Relaxed structures: ZrNb2N

Films of ZrNb2N with (100) faces were cut to different thicknesses. Each has the bulk's composition, and bare surfaces. Indices refer to the conventional cell of the ordered crystal (P4/nmm). The in-plane lattice was held at the bulk's, and all atoms relaxed.

ZrNb2N (P4/nmm), relaxed in r2SCAN+SOC:
{"group": "P4/nmm", "origin": 2, "cell": {"a": 3.313, "c": 11.21}, "sites": [["N", "2c", 0.25, 0.25, 0.0976], ["Nb", "2c", 0.25, 0.25, 0.2879], ["Nb", "2c", 0.25, 0.25, 0.5742], ["Zr", "2c", 0.25, 0.25, 0.9002]]}

The (100) surface of ZrNb2N (P4/nmm), 4.9 Å film, relaxed in r2SCAN:
12
Lattice="3.3132 0 0 0 11.2061 0 0 0 16.2765" pbc="T T F"
Nb 1.657 8.113 6.539
N 1.657 10.091 6.578
Zr 1.657 1.012 6.665
Nb 1.657 4.822 6.712
N 0 1.003 8.138
Nb 0 3.241 8.138
Nb 0 6.503 8.138
Zr 0 9.971 8.138
Zr 1.657 1.012 9.612
Nb 1.657 4.822 9.564
Nb 1.657 8.113 9.738
N 1.657 10.091 9.698

The (100) surface of ZrNb2N (P4/nmm), 4.9 Å film, relaxed in PBEsol:
12
Lattice="3.2766 0 0 0 11.171 0 0 0 16.2765" pbc="T T F"
Nb 1.638 8.082 6.555
N 1.638 10.05 6.58
Zr 1.638 1.003 6.672
Nb 1.638 4.82 6.715
N 0 1.012 8.138
Nb 0 3.228 8.138
Nb 0 6.472 8.138
Zr 0 9.958 8.138
Zr 1.638 1.003 9.605
Nb 1.638 4.82 9.561
Nb 1.638 8.082 9.722
N 1.638 10.05 9.697

The (100) surface of ZrNb2N (P4/nmm), 4.9 Å film, relaxed in r2SCAN+SOC:
12
Lattice="3.3131 0 0 0 11.2097 0 0 0 16.2765" pbc="T T F"
Nb 1.657 8.118 6.542
N 1.657 10.096 6.578
Zr 1.657 1.011 6.664
Nb 1.657 4.821 6.711
N 0 1.005 8.138
Nb 0 3.242 8.138
Nb 0 6.503 8.138
Zr 0 9.976 8.138
Zr 1.657 1.011 9.613
Nb 1.657 4.821 9.565
Nb 1.657 8.118 9.735
N 1.657 10.096 9.699

The (100) surface of ZrNb2N (P4/nmm), 6.6 Å film, relaxed in r2SCAN:
16
Lattice="3.3132 0 0 0 11.2061 0 0 0 17.9148" pbc="T T F"
Nb 1.657 8.098 6.419
Zr 1.657 0.959 6.626
Nb 1.657 4.903 6.616
N 1.657 10.035 6.665
N 0 1.005 8.041
Nb 0 3.259 8.014
Nb 0 6.521 8.156
Zr 0 9.962 8.251
Zr 1.657 1.244 9.663
Nb 1.657 4.685 9.759
Nb 1.657 7.947 9.901
N 1.657 10.201 9.874
N 0 1.171 11.25
Nb 0 6.303 11.299
Zr 0 10.248 11.289
Nb 0 3.108 11.496

The (100) surface of ZrNb2N (P4/nmm), 6.6 Å film, relaxed in PBEsol:
16
Lattice="3.2766 0 0 0 11.171 0 0 0 17.9148" pbc="T T F"
Nb 1.638 8.068 6.462
Zr 1.638 0.957 6.638
Nb 1.638 4.878 6.645
N 1.638 10.004 6.664
Nb 0 3.236 8.043
N 0 1.021 8.054
Nb 0 6.493 8.162
Zr 0 9.958 8.247
Zr 1.638 1.213 9.667
Nb 1.638 4.678 9.753
Nb 1.638 7.935 9.872
N 1.638 10.15 9.86
N 0 1.167 11.251
Nb 0 6.293 11.27
Zr 0 10.214 11.276
Nb 0 3.103 11.453

The (100) surface of ZrNb2N (P4/nmm), 6.6 Å film, relaxed in r2SCAN+SOC:
16
Lattice="3.3131 0 0 0 11.2097 0 0 0 17.9148" pbc="T T F"
Nb 1.657 8.099 6.421
Zr 1.657 0.956 6.624
Nb 1.657 4.907 6.615
N 1.657 10.036 6.666
N 0 1.004 8.04
Nb 0 3.259 8.008
Nb 0 6.523 8.16
Zr 0 9.964 8.254
Zr 1.657 1.245 9.661
Nb 1.657 4.686 9.755
Nb 1.657 7.95 9.907
N 1.657 10.206 9.875
N 0 1.173 11.248
Nb 0 6.303 11.3
Zr 0 10.254 11.291
Nb 0 3.111 11.494

The (100) surface of ZrNb2N (P4/nmm), 8.2 Å film, relaxed in r2SCAN:
20
Lattice="3.3132 0 0 0 11.2061 0 0 0 19.5531" pbc="T T F"
Nb 1.657 8.143 6.431
N 1.657 10.099 6.636
Zr 1.657 1.027 6.711
Nb 1.657 4.809 6.675
Nb 0 6.481 8.039
N 0 1.003 8.118
Nb 0 3.248 8.065
Zr 0 9.959 8.184
Zr 1.657 1.175 9.777
Nb 1.657 4.83 9.777
Nb 1.657 7.948 9.777
N 1.657 10.132 9.777
N 0 1.003 11.435
Zr 0 9.959 11.369
Nb 0 3.248 11.488
Nb 0 6.481 11.514
Zr 1.657 1.027 12.842
Nb 1.657 4.809 12.878
N 1.657 10.099 12.917
Nb 1.657 8.143 13.122

The (100) surface of ZrNb2N (P4/nmm), 8.2 Å film, relaxed in PBEsol:
20
Lattice="3.2766 0 0 0 11.171 0 0 0 19.5531" pbc="T T F"
Nb 1.638 8.099 6.468
N 1.638 10.059 6.645
Zr 1.638 1.016 6.724
Nb 1.638 4.789 6.709
N 0 1.023 8.131
Nb 0 3.229 8.113
Nb 0 6.465 8.056
Zr 0 9.96 8.178
Zr 1.638 1.115 9.777
Nb 1.638 4.847 9.777
Nb 1.638 7.947 9.777
N 1.638 10.078 9.777
N 0 1.023 11.422
Nb 0 3.229 11.44
Zr 0 9.96 11.375
Nb 0 6.465 11.497
Zr 1.638 1.016 12.829
Nb 1.638 4.789 12.844
N 1.638 10.059 12.908
Nb 1.638 8.099 13.085

The (100) surface of ZrNb2N (P4/nmm), 8.2 Å film, relaxed in r2SCAN+SOC:
20
Lattice="3.3131 0 0 0 11.2097 0 0 0 19.5531" pbc="T T F"
Nb 1.657 8.145 6.429
N 1.657 10.102 6.637
Zr 1.657 1.026 6.709
Nb 1.657 4.811 6.674
Nb 0 6.484 8.04
N 0 1.004 8.117
Nb 0 3.248 8.065
Zr 0 9.964 8.181
Zr 1.657 1.171 9.777
Nb 1.657 4.83 9.777
Nb 1.657 7.953 9.777
N 1.657 10.134 9.777
N 0 1.004 11.436
Zr 0 9.964 11.372
Nb 0 3.248 11.488
Nb 0 6.484 11.513
Zr 1.657 1.026 12.844
Nb 1.657 4.811 12.879
N 1.657 10.102 12.917
Nb 1.657 8.145 13.124

The (100) surface of ZrNb2N (P4/nmm), 9.8 Å film, relaxed in r2SCAN+SOC:
24
Lattice="3.3131 0 0 0 11.2097 0 0 0 21.1914" pbc="T T F"
Nb 1.657 8.114 6.449
Nb 1.657 4.813 6.596
Zr 1.657 0.975 6.664
N 1.657 10.055 6.667
Nb 0 3.212 7.998
Nb 0 6.449 8.046
N 0 0.986 8.109
Zr 0 9.966 8.224
Zr 1.657 1.14 9.723
Nb 1.657 4.758 9.679
Nb 1.657 7.941 9.757
N 1.657 10.101 9.828
N 0 1.109 11.363
Nb 0 3.268 11.434
Nb 0 6.452 11.512
Zr 0 10.07 11.468
Zr 1.657 1.243 12.967
Nb 1.657 4.761 13.145
N 1.657 10.224 13.082
Nb 1.657 7.998 13.193
N 0 1.155 14.525
Zr 0 10.235 14.527
Nb 0 6.397 14.595
Nb 0 3.095 14.742
